Relaxed structures: Cd6S5Te

In Cd6S5Te, every Cd atom was replaced by Mg, Zn, Hg or Pb. Each began in the structure of Cd6S5Te, and the atoms and the lattice relaxed within its symmetry.

Hg6S5Te (P3m1), held on the lattice of Cd6S5Te, relaxed in PBEsol (VASP):
{"group": "P3m1", "cell": {"a": 4.199, "c": 20.62}, "sites": [["Hg", "1a", 0, 0, 0.1754], ["Hg", "1a", 0, 0, 0.4969], ["Hg", "1a", 0, 0, 0.8194], ["Hg", "1c", "2/3", "1/3", 0.0165], ["Hg", "1c", "2/3", "1/3", 0.3363], ["Hg", "1c", "2/3", "1/3", 0.6576], ["S", "1a", 0, 0, 0.2985], ["S", "1a", 0, 0, 0.6204], ["S", "1c", "2/3", "1/3", 0.1374], ["S", "1c", "2/3", "1/3", 0.4595], ["S", "1c", "2/3", "1/3", 0.7813], ["Te", "1a", 0, 0, 0.9548]]}
